Relaxed structures: Hf3ZrO8

One point defect at a time was put into Hf3ZrO8: Hf vacancy (site 1 of 2); Hf vacancy (site 2 of 2); O interstitial. The perfect cell has 24 atoms. Its lattice was held, and the atoms relaxed.

A neutral O interstitial in Hf3ZrO8 (Pmm2), 24-atom cell, relaxed in PBEsol (VASP):
25
Lattice="0 -5.1423 -3.5611 0 -5.1423 3.5611 -7.1207 0 0" pbc="T T T"
O -6.83 -6.165 -1.907
O -3.388 -3.805 -1.865
O -0.026 -3.605 -1.907
Hf -5.18 -2.916 -1.868
O -3.635 -6.294 -1.703
Hf -5.334 -7.729 -1.597
O -6.001 -1.494 -0.717
O -1.715 -6.649 -0.201
O -5.285 -4.262 -0.197
Zr -0.091 -10.198 -0.053
O -1.829 -9.142 -0.112
Zr -7.109 -5.172 -0.103
O -5.263 -9.348 -0.013
Hf -3.443 -5.161 -0.015
O -1.753 -4.015 -0.041
Hf -3.452 -0.093 -0.015
O -5.534 -6.782 0.144
O -4.806 -1.812 0.064
O -1.825 -1.474 0.068
Hf -1.741 -7.624 1.703
O -3.475 -6.309 1.681
O -0.56 -5.937 1.693
O -3.593 -3.744 1.716
Hf -1.84 -2.684 1.714
O -7.07 -3.568 1.752
